Relaxed structures: Sr2ZrRuO6

In Sr2ZrRuO6, every Zr atom was replaced by Sn or Hf. Each began in the structure of Sr2ZrRuO6, and the atoms and the lattice relaxed within its symmetry.

Sr2SnRuO6 (I4/m), spin-polarized, unstable to distortion according to a learned potential, relaxed in r2SCAN (VASP):
{"group": "I4/m", "cell": {"a": 5.646, "c": 8.067}, "sites": [["O", "4e", 0, 0, 0.2583], ["O", "8h", 0.197, 0.698, 0.5], ["Ru", "2b", 0, 0, 0.5], ["Sn", "2a", 0, 0, 0], ["Sr", "4d", 0, 0.5, 0.25]]}

Sr2HfRuO6 (I4/m), spin-polarized, relaxed in r2SCAN (VASP):
{"group": "I4/m", "cell": {"a": 5.643, "c": 8.078}, "sites": [["Hf", "2a", 0, 0, 0], ["O", "4e", 0, 0, 0.2535], ["O", "8h", 0.2093, 0.7174, 0.5], ["Ru", "2b", 0, 0, 0.5], ["Sr", "4d", 0, 0.5, 0.25]]}
